Relaxed structures: Th2Ni17

One point defect at a time was put into Th2Ni17: Ni vacancy (14-fold site); Th vacancy (18-fold site). The perfect cell has 38 atoms. Its lattice was held, and the atoms relaxed.

Th2Ni17 (P63/mmc), spin-polarized, relaxed in r2SCAN:
{"group": "P6_3/mmc", "cell": {"a": 8.297, "c": 7.989}, "sites": [["Ni", "4f", "1/3", "2/3", 0.1029], ["Ni", "6g", 0, 0.5, 0], ["Ni", "12j", 0.0466, 0.3749, 0.25], ["Ni", "12k", 0.1658, 0.3315, 0.5192], ["Th", "2b", 0, 0, 0.25], ["Th", "2d", "1/3", "2/3", 0.75]]}

Th2Ni17 (P63/mmc), spin-polarized, relaxed in PBEsol:
{"group": "P6_3/mmc", "cell": {"a": 8.236, "c": 7.957}, "sites": [["Ni", "4f", "1/3", "2/3", 0.6018], ["Ni", "6g", 0, 0.5, 0], ["Ni", "12j", 0.045, 0.3731, 0.75], ["Ni", "12k", 0.1659, 0.3317, 0.0202], ["Th", "2b", 0, 0, 0.25], ["Th", "2c", "1/3", "2/3", 0.25]]}

A neutral Ni vacancy (14-fold site) in Th2Ni17 (P63/mmc), 38-atom cell, spin-polarized, relaxed in r2SCAN:
{"group": "P3m1", "cell": {"a": 8.297, "c": 7.989}, "sites": [["Ni", "1b", "1/3", "2/3", 0.1014], ["Ni", "1b", "1/3", "2/3", 0.3957], ["Ni", "1c", "2/3", "1/3", 0.8712], ["Ni", "3d", 0.0027, 0.5013, 0.5016], ["Ni", "3d", 0.1658, 0.3317, 0.984], ["Ni", "3d", 0.1661, 0.3322, 0.5199], ["Ni", "3d", 0.3317, 0.1658, 0.4817], ["Ni", "3d", 0.3337, 0.1669, 0.0191], ["Ni", "3d", 0.5016, 0.0033, 0.9988], ["Ni", "6e", 0.0456, 0.375, 0.2506], ["Ni", "6e", 0.3718, 0.044, 0.7492], ["Th", "1a", 0, 0, 0.2527], ["Th", "1a", 0, 0, 0.7532], ["Th", "1b", "1/3", "2/3", 0.7518], ["Th", "1c", "2/3", "1/3", 0.2578]]}

A neutral Ni vacancy (14-fold site) in Th2Ni17 (P63/mmc), 38-atom cell, spin-polarized, relaxed in PBEsol:
{"group": "P3m1", "cell": {"a": 8.236, "c": 7.957}, "sites": [["Ni", "1b", "1/3", "2/3", 0.6027], ["Ni", "1b", "1/3", "2/3", 0.8992], ["Ni", "1c", "2/3", "1/3", 0.1267], ["Ni", "3d", 0.0005, 0.5003, 0.4984], ["Ni", "3d", 0.1661, 0.3321, 0.0175], ["Ni", "3d", 0.1664, 0.3328, 0.4795], ["Ni", "3d", 0.3307, 0.1654, 0.5197], ["Ni", "3d", 0.3337, 0.1669, 0.9799], ["Ni", "3d", 0.5016, 0.0033, 0.001], ["Ni", "6e", 0.044, 0.3732, 0.7494], ["Ni", "6e", 0.3702, 0.0428, 0.2506], ["Th", "1a", 0, 0, 0.2466], ["Th", "1a", 0, 0, 0.7473], ["Th", "1b", "1/3", "2/3", 0.2487], ["Th", "1c", "2/3", "1/3", 0.7429]]}

A neutral Th vacancy (18-fold site) in Th2Ni17 (P63/mmc), 38-atom cell, spin-polarized, relaxed in r2SCAN:
{"group": "P-6m2", "cell": {"a": 8.297, "c": 7.989}, "sites": [["Ni", "2h", "1/3", "2/3", 0.1482], ["Ni", "2i", "2/3", "1/3", 0.3541], ["Ni", "6l", 0.0481, 0.3765, 0], ["Ni", "6m", 0.3699, 0.0452, 0.5], ["Ni", "6n", 0.0014, 0.5007, 0.2521], ["Ni", "6n", 0.1642, 0.3284, 0.2714], ["Ni", "6n", 0.334, 0.167, 0.23], ["Th", "1a", 0, 0, 0], ["Th", "1d", "1/3", "2/3", 0.5], ["Th", "1e", "2/3", "1/3", 0]]}

A neutral Th vacancy (18-fold site) in Th2Ni17 (P63/mmc), 38-atom cell, spin-polarized, relaxed in PBEsol:
{"group": "P-6m2", "cell": {"a": 8.236, "c": 7.957}, "sites": [["Ni", "2h", "1/3", "2/3", 0.351], ["Ni", "2i", "2/3", "1/3", 0.1474], ["Ni", "6l", 0.3695, 0.0438, 0], ["Ni", "6m", 0.0457, 0.3739, 0.5], ["Ni", "6n", 0.0013, 0.5007, 0.2483], ["Ni", "6n", 0.1643, 0.3286, 0.2282], ["Ni", "6n", 0.3343, 0.1672, 0.2706], ["Th", "1b", 0, 0, 0.5], ["Th", "1c", "1/3", "2/3", 0], ["Th", "1f", "2/3", "1/3", 0.5]]}
